Tetragonal RbLaPb2O6 from first principles

RbLaPb2O6 was modelled from RbLaSn2O6 (P4/mmm; itself made from BaTiO3 by substitution) by replacing Sn by Pb.

Quantum ESPRESSO relaxed the cell in PBEsol, with PseudoDojo 0.4.1 norm-conserving PBEsol pseudopotentials, cutoffs of 90 Ry for the orbitals and 360 Ry for the density, and Gaussian smearing of 0.1 eV. A copy was also relaxed with the machine-learned potential MACE-MPA-0.

Computing times, on virtual CPUs of a shared server
Method | k-points | One run
PBEsol (Quantum ESPRESSO) | 8×8×4 | 2.9 min on 8 CPUs
MACE-MPA-0 | n/a | under 1 s on 1 CPU
One run is the wall time to compute the 10-atom cell from scratch, at fixed geometry with those k-points, plus any analysis of its bands, orbitals and charges, which differs between methods.

A machine-learned potential finds that this structure, once disturbed, distorts and gains at least 46 meV per atom. The density of states is a broadened average over interpolated bands, and can be 20% or more from the value at the Fermi level itself. The orbitals' densities at the program's own Fermi level add up to more than the PBEsol density of states. Two such values in three are over 10% too low, and some by half.

The crystal is tetragonal (P4/mmm). Its primitive cell in POSCAR format:
RbLaPb2O6
1.0
0 0 4.2099
-4.2099 0 0
0 -8.6391 0
O Rb Pb La
6 1 2 1
Direct
0 0 0
0.5 0 0.8032
0 0.5 0.8032
0 0 0.5
0.5 0 0.1968
0 0.5 0.1968
0.5 0.5 0.5
0 0 0.7484
0 0 0.2516
0.5 0.5 0

Property | Method and value
Formation energy (eV/atom) | PBEsol gives −1.609, MACE-MPA-0 gives −1.724
Volume per atom (Å³) | PBEsol gives 15.31, MACE-MPA-0 gives 15.74
Bulk modulus (GPa) | MACE-MPA-0 gives 108
Density of states at E_F (states/eV per atom) | PBEsol gives 0.06

It has no band gap in PBEsol, and the states at the Fermi level are mainly O p.

At 0 K, MACE-MPA-0 finds it unstable, with imaginary vibration at the zone centre (down to 72i cm⁻¹).